Relaxed structures: NbPb2

In NbPb2, every Pb atom was replaced by Si or Ga. Each began in the structure of NbPb2, and the atoms and the lattice relaxed within its symmetry.

NbPb2 (P6222), relaxed in PBE:
{"group": "P6_222", "cell": {"a": 5.66, "c": 7.688}, "sites": [["Nb", "3d", 0, 0.5, "1/6"], ["Pb", "6j", 0.1715, 0.3429, 0.5]]}

NbSi2 (P6222), relaxed in PBE:
{"group": "P6_222", "cell": {"a": 4.813, "c": 6.611}, "sites": [["Nb", "3d", 0, 0.5, "1/6"], ["Si", "6j", 0.1592, 0.3184, 0.5]]}

NbGa2 (P6222), unstable to distortion according to a learned potential, relaxed in PBE:
{"group": "P6_222", "cell": {"a": 5.059, "c": 6.901}, "sites": [["Ga", "6j", 0.1762, 0.3524, 0.5], ["Nb", "3d", 0, 0.5, "1/6"]]}

NbGa2 (P6222), unstable to distortion according to a learned potential, relaxed in r2SCAN:
{"group": "P6_222", "cell": {"a": 5.043, "c": 6.82}, "sites": [["Ga", "6j", 0.1772, 0.3543, 0.5], ["Nb", "3d", 0, 0.5, "1/6"]]}
